Relaxed structures: CdZn5O6

One point defect at a time was put into CdZn5O6: O vacancy (site 1 of 4); Zn vacancy (site 2 of 3). The perfect cell has 24 atoms. Its lattice was held, and the atoms relaxed.

A neutral O vacancy (site 1 of 4) in CdZn5O6 (Pmm2), 24-atom cell, relaxed in PBE (VASP):
23
Lattice="-3.3201 0 4.6981 3.3201 0 4.6981 0 10.0523 0" pbc="T T T"
Zn 0.002 6.775 0.017
O 0.067 5.011 0.984
O -0.004 1.689 1.161
O 0 8.439 1.19
Cd -1.66 5.069 2.365
Zn 1.66 8.389 2.361
Cd 1.66 4.646 2.605
O -1.66 0.029 3.536
O 1.66 0.066 3.509
O -1.66 3.189 3.568
O 1.66 6.783 3.562
O -1.66 6.904 3.589
Zn -0.003 0.013 4.687
Zn 0.022 3.315 4.657
Zn -0.002 6.775 4.715
O -0.067 5.011 5.682
O 0.004 1.689 5.859
O 0 8.439 5.888
Zn 1.66 1.629 7.026
Zn -1.66 1.708 7.042
Zn 1.66 8.458 7.039
Zn 0.003 0.013 9.385
Zn -0.022 3.315 9.355

A neutral Zn vacancy (site 2 of 3) in CdZn5O6 (Pmm2), 24-atom cell, spin-polarized, relaxed in PBE (VASP):
23
Lattice="-3.3201 0 4.6981 3.3201 0 4.6981 0 10.0523 0" pbc="T T T"
Zn -0.011 0.028 0.018
O 0.001 5.043 0.902
O -0.169 1.639 1.114
O 0.008 8.41 1.212
Cd 1.66 4.994 2.35
Zn -1.66 1.606 2.384
Cd -1.66 5.02 2.372
O -1.66 3.182 3.607
O -1.66 6.884 3.571
O 1.66 6.871 3.554
O -1.66 10.048 3.585
O 1.66 3.315 3.662
O 1.66 9.837 3.699
Zn 0.011 0.028 4.716
Zn 0.018 3.232 4.696
Zn 3.302 3.232 4.696
Zn 0.009 6.814 4.687
Zn 3.312 6.814 4.687
O -0.001 5.043 5.6
O 0.169 1.639 5.812
O -0.008 8.41 5.91
Zn -1.66 8.475 7.035
Zn 1.66 8.461 7.044
